Computed properties of Y3Sc2 (C2/c)

The starting structure is a calculated one from the Alexandria database (agm003286645).

How was it computed?
Our DFT code relaxed the cell in r2SCAN, with our DFT code's soft PAW datasets, plane waves to 500 eV, Gaussian smearing of 0.1 eV. That geometry also served for the hybrid HSE06 (our DFT code). A copy was also relaxed with PBEsol (our DFT code).

Computing times, on virtual CPUs of a shared AMD EPYC server
Method | k-points | One run
r2SCAN (our DFT code) | 6×6×4 | 77 s on 1 CPU
r2SCAN (VASP) | 6×6×4 | not given
PBEsol (our DFT code) | 6×6×4 | 70 s on 1 CPU
r2SCAN (our DFT code, second run) | 6×6×4 | 67 s on 1 CPU
HSE06 (our DFT code) | 6×6×4 | 77 s on 8 CPUs
HISS (our DFT code) | 6×6×4 | 66 s on 8 CPUs
One run is the wall time to compute the 10-atom cell from scratch, at fixed geometry with those k-points, plus any analysis of its bands, orbitals and charges, which differs between methods.

HSE06 tends to make a metal's bands too wide and its moments too large, so a GGA is often nearer to measurement. The density of states is a broadened average over interpolated bands, and can be 20% or more from the value at the Fermi level itself.

Where are the atoms?
The crystal is monoclinic (C2/c). Its primitive cell in fractional coordinates:
a, b, c = 6.536, 6.536, 8.98 Å; α, β, γ = 107.55°, 107.55°, 55.66°
Sc 0.7696 0.4376 0.4513
Sc 0.2304 0.5624 0.5487
Sc 0.5624 0.2304 0.0487
Sc 0.4376 0.7696 0.9513
Y 0.8181 0.1819 0.75
Y 0.1819 0.8181 0.25
Y 0.0224 0.3595 0.1491
Y 0.9776 0.6405 0.8509
Y 0.6405 0.9776 0.3509
Y 0.3595 0.0224 0.6491

What is known of its stability?
At 0 K, PBEsol finds no imaginary vibration at the zone centre. In r2SCAN it is unstable against its elements.

What does the calculation predict?
Property | Method and value
Formation energy (eV/atom) | r2SCAN gives 0.028, PBEsol gives 0.025
Volume per atom (Å³) | r2SCAN gives 29.78, PBEsol gives 28.08
Bulk modulus (GPa) | PBEsol gives 47
Density of states at E_F (states/eV per atom) | r2SCAN gives 1.74, HSE06 gives 1.40, PBEsol gives 1.77
Shear modulus (GPa) | PBEsol gives 28
Debye temperature from elasticity (K) | PBEsol gives 282

It has no band gap in r2SCAN, and the states at the Fermi level are mainly Y d and Sc d. It has none in HSE06 or HISS either.